Relaxed structures: Si2CGe

One point defect at a time was put into Si2CGe: Ge-on-Si antisite (site 1 of 6); Si vacancy (site 5 of 6). The perfect cell has 36 atoms. Its lattice was held, and the atoms relaxed.

Si2CGe (P3m1), relaxed in PBEsol (VASP):
{"group": "P3m1", "cell": {"a": 3.375, "c": 17.972}, "sites": [["C", "1b", "1/3", "2/3", 0.3106], ["C", "1b", "1/3", "2/3", 0.7812], ["C", "1c", "2/3", "1/3", 0.447], ["Ge", "1a", 0, 0, 0.1396], ["Ge", "1a", 0, 0, 0.6092], ["Ge", "1c", "2/3", "1/3", 0.9436], ["Si", "1a", 0, 0, 0.0098], ["Si", "1a", 0, 0, 0.4766], ["Si", "1b", "1/3", "2/3", 0.2054], ["Si", "1b", "1/3", "2/3", 0.6753], ["Si", "1c", "2/3", "1/3", 0.3411], ["Si", "1c", "2/3", "1/3", 0.8107]]}

A neutral Ge-on-Si antisite (site 1 of 6) in Si2CGe (P3m1), 36-atom cell, relaxed in PBEsol (VASP):
{"group": "P31m", "cell": {"a": 5.846, "c": 17.972}, "sites": [["C", "3c", 0, 0.3334, 0.7804], ["C", "3c", 0, 0.3343, 0.3114], ["C", "3c", 0, 0.6669, 0.4473], ["Ge", "1a", 0, 0, 0.0114], ["Ge", "1a", 0, 0, 0.1435], ["Ge", "1a", 0, 0, 0.6088], ["Ge", "2b", "1/3", "2/3", 0.1396], ["Ge", "2b", "1/3", "2/3", 0.6088], ["Ge", "3c", 0, 0.6603, 0.9421], ["Si", "1a", 0, 0, 0.4766], ["Si", "2b", "1/3", "2/3", 0.01], ["Si", "2b", "1/3", "2/3", 0.4766], ["Si", "3c", 0, 0.3333, 0.6747], ["Si", "3c", 0, 0.3365, 0.2063], ["Si", "3c", 0, 0.6669, 0.8095], ["Si", "3c", 0, 0.6669, 0.3416]]}

A neutral Si vacancy (site 5 of 6) in Si2CGe (P3m1), 36-atom cell, relaxed in PBEsol (VASP):
{"group": "P31m", "cell": {"a": 5.846, "c": 17.972}, "sites": [["C", "1a", 0, 0, 0.4558], ["C", "2b", "1/3", "2/3", 0.4466], ["C", "3c", 0, 0.5821, 0.3063], ["C", "3c", 0, 0.6667, 0.7818], ["Ge", "1a", 0, 0, 0.9403], ["Ge", "2b", "1/3", "2/3", 0.9447], ["Ge", "3c", 0, 0.3367, 0.607], ["Ge", "3c", 0, 0.3417, 0.1411], ["Si", "1a", 0, 0, 0.8093], ["Si", "2b", "1/3", "2/3", 0.3399], ["Si", "2b", "1/3", "2/3", 0.8113], ["Si", "3c", 0, 0.3228, 0.4706], ["Si", "3c", 0, 0.3258, 0.0106], ["Si", "3c", 0, 0.6684, 0.676], ["Si", "3c", 0, 0.6766, 0.2128]]}
